Relaxed structures: In2CuAu3Sn3

One point defect at a time was put into In2CuAu3Sn3: In vacancy (4-fold site); Au-on-In antisite (4-fold site). The perfect cell has 36 atoms. Its lattice was held, and the atoms relaxed.

A neutral In vacancy (4-fold site) in In2CuAu3Sn3 (P3m1), 36-atom cell, relaxed in r2SCAN:
{"group": "P3m1", "cell": {"a": 9.218, "c": 11.188}, "sites": [["Au", "1a", 0, 0, 0.6637], ["Au", "1b", "1/3", "2/3", 0.9942], ["Au", "1c", "2/3", "1/3", 0.355], ["Au", "3d", 0.1682, 0.3364, 0.3378], ["Au", "3d", 0.3348, 0.1674, 0.9935], ["Au", "3d", 0.5026, 0.0052, 0.6674], ["Cu", "1c", "2/3", "1/3", 0.6039], ["Cu", "3d", 0.1683, 0.3367, 0.5868], ["In", "1b", "1/3", "2/3", 0.2443], ["In", "3d", 0.0015, 0.5008, 0.9138], ["In", "3d", 0.3366, 0.1683, 0.2548], ["Sn", "1a", 0, 0, 0.4245], ["Sn", "1b", "1/3", "2/3", 0.7241], ["Sn", "1c", "2/3", "1/3", 0.09], ["Sn", "3d", 0.0053, 0.5027, 0.4299], ["Sn", "3d", 0.16, 0.32, 0.0759], ["Sn", "3d", 0.3246, 0.1623, 0.736]]}

A neutral In vacancy (4-fold site) in In2CuAu3Sn3 (P3m1), 36-atom cell, relaxed in PBEsol:
{"group": "P3m1", "cell": {"a": 9.169, "c": 11.119}, "sites": [["Au", "1a", 0, 0, 0.6653], ["Au", "1b", "1/3", "2/3", 0.9939], ["Au", "1c", "2/3", "1/3", 0.3538], ["Au", "3d", 0.1679, 0.3358, 0.3389], ["Au", "3d", 0.3341, 0.167, 0.9931], ["Au", "3d", 0.5027, 0.0054, 0.6673], ["Cu", "1c", "2/3", "1/3", 0.6009], ["Cu", "3d", 0.1679, 0.3358, 0.5871], ["In", "1b", "1/3", "2/3", 0.2446], ["In", "3d", 0.0015, 0.5008, 0.9142], ["In", "3d", 0.3362, 0.1681, 0.2543], ["Sn", "1a", 0, 0, 0.426], ["Sn", "1b", "1/3", "2/3", 0.7232], ["Sn", "1c", "2/3", "1/3", 0.0894], ["Sn", "3d", 0.005, 0.5025, 0.4297], ["Sn", "3d", 0.1602, 0.3203, 0.0766], ["Sn", "3d", 0.3252, 0.1626, 0.7355]]}

A neutral Au-on-In antisite (4-fold site) in In2CuAu3Sn3 (P3m1), 36-atom cell, relaxed in r2SCAN:
{"group": "P3m1", "cell": {"a": 9.218, "c": 11.188}, "sites": [["Au", "1a", 0, 0, 0.6744], ["Au", "1a", 0, 0, 0.9347], ["Au", "1b", "1/3", "2/3", 0.9978], ["Au", "1c", "2/3", "1/3", 0.3464], ["Au", "3d", 0.166, 0.3319, 0.3415], ["Au", "3d", 0.3453, 0.1727, 0.9912], ["Au", "3d", 0.5012, 0.0024, 0.6638], ["Cu", "1c", "2/3", "1/3", 0.5934], ["Cu", "3d", 0.1654, 0.3307, 0.5891], ["In", "1b", "1/3", "2/3", 0.2513], ["In", "3d", 0.0058, 0.5029, 0.9103], ["In", "3d", 0.3335, 0.1668, 0.2539], ["Sn", "1a", 0, 0, 0.4343], ["Sn", "1b", "1/3", "2/3", 0.7231], ["Sn", "1c", "2/3", "1/3", 0.0869], ["Sn", "3d", 0.0018, 0.5009, 0.4264], ["Sn", "3d", 0.16, 0.3199, 0.0781], ["Sn", "3d", 0.3304, 0.1652, 0.7317]]}

A neutral Au-on-In antisite (4-fold site) in In2CuAu3Sn3 (P3m1), 36-atom cell, relaxed in PBEsol:
{"group": "P3m1", "cell": {"a": 9.169, "c": 11.119}, "sites": [["Au", "1a", 0, 0, 0.6741], ["Au", "1a", 0, 0, 0.9316], ["Au", "1b", "1/3", "2/3", 0.9971], ["Au", "1c", "2/3", "1/3", 0.3465], ["Au", "3d", 0.1661, 0.3321, 0.3419], ["Au", "3d", 0.3437, 0.1719, 0.9913], ["Au", "3d", 0.5014, 0.0029, 0.6643], ["Cu", "1c", "2/3", "1/3", 0.5919], ["Cu", "3d", 0.1657, 0.3315, 0.5885], ["In", "1b", "1/3", "2/3", 0.2507], ["In", "3d", 0.0054, 0.5027, 0.9111], ["In", "3d", 0.3335, 0.1667, 0.2539], ["Sn", "1a", 0, 0, 0.4344], ["Sn", "1b", "1/3", "2/3", 0.7227], ["Sn", "1c", "2/3", "1/3", 0.0867], ["Sn", "3d", 0.0019, 0.501, 0.4267], ["Sn", "3d", 0.16, 0.32, 0.0785], ["Sn", "3d", 0.3299, 0.165, 0.7318]]}
